Relaxed structures: LuOBr

A second layer was laid on a sheet of LuOBr, in different stackings. The atoms and the in-plane lattice relaxed, and the threefold axis kept the layers from sliding.

A sheet of LuOBr, relaxed in HSE06+D3 (VASP):
6
Lattice="3.7519 0 0 -1.8759 3.2492 0 0 0 19.6732" pbc="T T F"
Br 1.876 1.083 6.537
Lu 0 2.166 8.439
O 0 0 8.996
O 0 2.166 10.678
Lu 0 0 11.234
Br 1.876 1.083 13.137

A sheet of LuOBr, relaxed in rVV10 (our DFT code):
6
Lattice="3.7743 0 0 -1.8872 3.2687 0 0 0 19.6732" pbc="T T F"
Br 1.887 1.09 6.497
Lu 0 2.179 8.424
O 0 0 8.985
O 0 2.179 10.688
Lu 0 0 11.249
Br 1.887 1.09 13.177

A sheet of LuOBr, relaxed in r2SCAN+D3(BJ) (our DFT code):
6
Lattice="3.7307 0 0 -1.8654 3.2309 0 0 0 19.6732" pbc="T T F"
Br 1.865 1.077 6.549
Lu 0 2.154 8.447
O 0 0 9
O 0 2.154 10.673
Lu 0 0 11.227
Br 1.865 1.077 13.125

A sheet of LuOBr, relaxed in r2SCAN+D4 (our DFT code):
6
Lattice="3.7342 0 0 -1.8671 3.2339 0 0 0 19.6732" pbc="T T F"
Br 1.867 1.078 6.55
Lu 0 2.156 8.448
O 0 0 9
O 0 2.156 10.673
Lu 0 0 11.225
Br 1.867 1.078 13.123

A sheet of LuOBr, relaxed in vdW-DF-C09 (SIESTA):
6
Lattice="3.7239 0 0 -1.8619 3.225 0 0 0 19.6732" pbc="T T F"
Br 1.862 1.075 6.543
Lu 0 2.15 8.437
O 0 0 8.997
O 0 2.15 10.676
Lu 0 0 11.236
Br 1.862 1.075 13.13

A sheet of LuOBr, two layers, parallel, Br over Br, relaxed in HSE06+D3 (VASP):
12
Lattice="3.749 0 0 -1.8745 3.2468 0 0 0 29.8017" pbc="T T F"
Br 1.875 1.082 6.394
Lu 0 2.165 8.298
O 0 0 8.855
O 0 2.165 10.536
Lu 0 0 11.093
Br 1.875 1.082 12.992
Br 1.875 1.082 16.809
Lu 0 2.165 18.709
O 0 0 19.265
O 0 2.165 20.947
Lu 0 0 21.504
Br 1.875 1.082 23.407

A sheet of LuOBr, two layers, parallel, Br over Br, relaxed in rVV10 (our DFT code):
12
Lattice="3.7731 0 0 -1.8866 3.2676 0 0 0 29.8017" pbc="T T F"
Br 1.887 1.089 6.402
Lu 0 2.178 8.329
O 0 0 8.89
O 0 2.178 10.592
Lu 0 0 11.153
Br 1.887 1.089 13.078
Br 1.887 1.089 16.724
Lu 0 2.178 18.649
O 0 0 19.21
O 0 2.178 20.912
Lu 0 0 21.473
Br 1.887 1.089 23.4

A sheet of LuOBr, two layers, parallel, Br over Br, relaxed in r2SCAN+D3(BJ) (our DFT code):
12
Lattice="3.7295 0 0 -1.8647 3.2298 0 0 0 29.8017" pbc="T T F"
Br 1.865 1.077 6.447
Lu 0 2.153 8.346
O 0 0 8.899
O 0 2.153 10.573
Lu 0 0 11.126
Br 1.865 1.077 13.022
Br 1.865 1.077 16.78
Lu 0 2.153 18.676
O 0 0 19.229
O 0 2.153 20.902
Lu 0 0 21.456
Br 1.865 1.077 23.354

A sheet of LuOBr, two layers, parallel, Br over Br, relaxed in r2SCAN+D4 (our DFT code):
12
Lattice="3.7335 0 0 -1.8667 3.2333 0 0 0 29.8017" pbc="T T F"
Br 1.867 1.078 6.406
Lu 0 2.156 8.304
O 0 0 8.856
O 0 2.156 10.53
Lu 0 0 11.082
Br 1.867 1.078 12.98
Br 1.867 1.078 16.822
Lu 0 2.156 18.72
O 0 0 19.272
O 0 2.156 20.945
Lu 0 0 21.497
Br 1.867 1.078 23.395

A sheet of LuOBr, two layers, parallel, Br over Br, relaxed in vdW-DF-C09 (SIESTA):
12
Lattice="3.7234 0 0 -1.8617 3.2246 0 0 0 29.8017" pbc="T T F"
Br 1.862 1.075 6.455
Lu 0 2.15 8.349
O 0 0 8.908
O 0 2.15 10.588
Lu 0 0 11.147
Br 1.862 1.075 13.041
Br 1.862 1.075 16.76
Lu 0 2.15 18.655
O 0 0 19.214
O 0 2.15 20.894
Lu 0 0 21.453
Br 1.862 1.075 23.347

A sheet of LuOBr, two layers, parallel, Br over Lu, relaxed in HSE06+D3 (VASP):
12
Lattice="3.7556 0 0 -1.8778 3.2524 0 0 0 29.1017" pbc="T T F"
Br 1.878 1.084 6.256
Lu 0 2.168 8.157
O 0 0 8.712
O 0 2.168 10.393
Lu 0 0 10.948
Br 1.878 1.084 12.845
Br 0 0 16.257
Lu 1.878 1.084 18.153
O 0 2.168 18.709
O 1.878 1.084 20.389
Lu 0 2.168 20.945
Br 0 0 22.846

A sheet of LuOBr, two layers, parallel, Br over Lu, relaxed in rVV10 (our DFT code):
12
Lattice="3.7743 0 0 -1.8872 3.2686 0 0 0 29.1017" pbc="T T F"
Br 1.887 1.09 6.296
Lu 0 2.179 8.222
O 0 0 8.783
O 0 2.179 10.485
Lu 0 0 11.045
Br 1.887 1.09 12.97
Br 0 0 16.132
Lu 1.887 1.09 18.056
O 0 2.179 18.617
O 1.887 1.09 20.319
Lu 0 2.179 20.88
Br 0 0 22.806

A sheet of LuOBr, two layers, parallel, Br over Lu, relaxed in r2SCAN+D3(BJ) (our DFT code):
12
Lattice="3.73 0 0 -1.865 3.2303 0 0 0 29.1017" pbc="T T F"
Br 1.865 1.077 6.351
Lu 0 2.154 8.249
O 0 0 8.802
O 0 2.154 10.476
Lu 0 0 11.028
Br 1.865 1.077 12.923
Br 0 0 16.178
Lu 1.865 1.077 18.073
O 0 2.154 18.626
O 1.865 1.077 20.299
Lu 0 2.154 20.853
Br 0 0 22.751

A sheet of LuOBr, two layers, parallel, Br over Lu, relaxed in r2SCAN+D4 (our DFT code):
12
Lattice="3.7336 0 0 -1.8668 3.2334 0 0 0 29.1017" pbc="T T F"
Br 1.867 1.078 6.307
Lu 0 2.156 8.205
O 0 0 8.757
O 0 2.156 10.43
Lu 0 0 10.982
Br 1.867 1.078 12.879
Br 0 0 16.223
Lu 1.867 1.078 18.119
O 0 2.156 18.671
O 1.867 1.078 20.345
Lu 0 2.156 20.897
Br 0 0 22.795

A sheet of LuOBr, two layers, parallel, Br over Lu, relaxed in vdW-DF-C09 (SIESTA):
12
Lattice="3.7243 0 0 -1.8621 3.2253 0 0 0 29.1017" pbc="T T F"
Br 1.862 1.075 6.385
Lu 0 2.15 8.279
O 0 0 8.838
O 0 2.15 10.518
Lu 0 0 11.076
Br 1.862 1.075 12.97
Br 0 0 16.131
Lu 1.862 1.075 18.025
O 0 2.15 18.584
O 1.862 1.075 20.264
Lu 0 2.15 20.823
Br 0 0 22.717

A sheet of LuOBr, two layers, parallel, Br over O, relaxed in HSE06+D3 (VASP):
12
Lattice="3.7558 0 0 -1.8779 3.2526 0 0 0 29.1017" pbc="T T F"
Br 1.878 1.084 6.272
Lu 0 2.168 8.173
O 0 0 8.728
O 0 2.168 10.409
Lu 0 0 10.964
Br 1.878 1.084 12.86
Br 0 2.168 16.242
Lu 0 0 18.138
O 1.878 1.084 18.693
O 0 0 20.374
Lu 1.878 1.084 20.929
Br 0 2.168 22.83

A sheet of LuOBr, two layers, parallel, Br over O, relaxed in rVV10 (our DFT code):
12
Lattice="3.7748 0 0 -1.8874 3.2691 0 0 0 29.1017" pbc="T T F"
Br 1.887 1.09 6.31
Lu 0 2.179 8.236
O 0 0 8.797
O 0 2.179 10.499
Lu 0 0 11.059
Br 1.887 1.09 12.983
Br 0 2.179 16.119
Lu 0 0 18.042
O 1.887 1.09 18.602
O 0 0 20.304
Lu 1.887 1.09 20.865
Br 0 2.179 22.791

A sheet of LuOBr, two layers, parallel, Br over O, relaxed in r2SCAN+D3(BJ) (our DFT code):
12
Lattice="3.7302 0 0 -1.8651 3.2304 0 0 0 29.1017" pbc="T T F"
Br 1.865 1.077 6.36
Lu 0 2.154 8.258
O 0 0 8.812
O 0 2.154 10.485
Lu 0 0 11.038
Br 1.865 1.077 12.932
Br 0 2.154 16.17
Lu 0 0 18.064
O 1.865 1.077 18.617
O 0 0 20.29
Lu 1.865 1.077 20.843
Br 0 2.154 22.741

A sheet of LuOBr, two layers, parallel, Br over O, relaxed in r2SCAN+D4 (our DFT code):
12
Lattice="3.734 0 0 -1.867 3.2337 0 0 0 29.1017" pbc="T T F"
Br 1.867 1.078 6.319
Lu 0 2.156 8.217
O 0 0 8.769
O 0 2.156 10.442
Lu 0 0 10.994
Br 1.867 1.078 12.891
Br 0 2.156 16.211
Lu 0 0 18.108
O 1.867 1.078 18.659
O 0 0 20.333
Lu 1.867 1.078 20.885
Br 0 2.156 22.783

A sheet of LuOBr, two layers, parallel, Br over O, relaxed in vdW-DF-C09 (SIESTA):
12
Lattice="3.725 0 0 -1.8625 3.2259 0 0 0 29.1017" pbc="T T F"
Br 1.862 1.075 6.399
Lu 0 2.151 8.293
O 0 0 8.852
O 0 2.151 10.531
Lu 0 0 11.09
Br 1.862 1.075 12.983
Br 0 2.151 16.118
Lu 0 0 18.012
O 1.862 1.075 18.57
O 0 0 20.25
Lu 1.862 1.075 20.809
Br 0 2.151 22.703

A sheet of LuOBr, two layers, turned 180°, Br over O, relaxed in HSE06+D3 (VASP):
12
Lattice="3.7538 0 0 -1.8769 3.2509 0 0 0 29.1017" pbc="T T F"
Br 1.877 1.084 6.248
Lu 0 2.167 8.15
O 0 0 8.706
O 0 2.167 10.387
Lu 0 0 10.942
Br 1.877 1.084 12.839
Br 0 2.167 16.262
Lu 1.877 1.084 18.16
O 0 0 18.715
O 1.877 1.084 20.396
Lu 0 0 20.952
Br 0 2.167 22.854

A sheet of LuOBr, two layers, turned 180°, Br over O, relaxed in rVV10 (our DFT code):
12
Lattice="3.7746 0 0 -1.8873 3.2689 0 0 0 29.1017" pbc="T T F"
Br 1.887 1.09 6.303
Lu 0 2.179 8.229
O 0 0 8.79
O 0 2.179 10.492
Lu 0 0 11.053
Br 1.887 1.09 12.976
Br 0 2.179 16.125
Lu 1.887 1.09 18.049
O 0 0 18.609
O 1.887 1.09 20.312
Lu 0 0 20.872
Br 0 2.179 22.799

A sheet of LuOBr, two layers, turned 180°, Br over O, relaxed in r2SCAN+D3(BJ) (our DFT code):
12
Lattice="3.7301 0 0 -1.865 3.2303 0 0 0 29.1017" pbc="T T F"
Br 1.865 1.077 6.356
Lu 0 2.154 8.254
O 0 0 8.807
O 0 2.154 10.48
Lu 0 0 11.033
Br 1.865 1.077 12.928
Br 0 2.154 16.174
Lu 1.865 1.077 18.069
O 0 0 18.622
O 1.865 1.077 20.295
Lu 0 0 20.848
Br 0 2.154 22.746

A sheet of LuOBr, two layers, turned 180°, Br over O, relaxed in r2SCAN+D4 (our DFT code):
12
Lattice="3.7339 0 0 -1.8669 3.2336 0 0 0 29.1017" pbc="T T F"
Br 1.867 1.078 6.315
Lu 0 2.156 8.213
O 0 0 8.765
O 0 2.156 10.438
Lu 0 0 10.99
Br 1.867 1.078 12.886
Br 0 2.156 16.215
Lu 1.867 1.078 18.112
O 0 0 18.664
O 1.867 1.078 20.337
Lu 0 0 20.889
Br 0 2.156 22.787

A sheet of LuOBr, two layers, turned 180°, Br over O, relaxed in vdW-DF-C09 (SIESTA):
12
Lattice="3.7249 0 0 -1.8624 3.2258 0 0 0 29.1017" pbc="T T F"
Br 1.862 1.075 6.393
Lu 0 2.151 8.287
O 0 0 8.846
O 0 2.151 10.526
Lu 0 0 11.084
Br 1.862 1.075 12.978
Br 0 2.151 16.124
Lu 1.862 1.075 18.017
O 0 0 18.576
O 1.862 1.075 20.256
Lu 0 0 20.814
Br 0 2.151 22.708
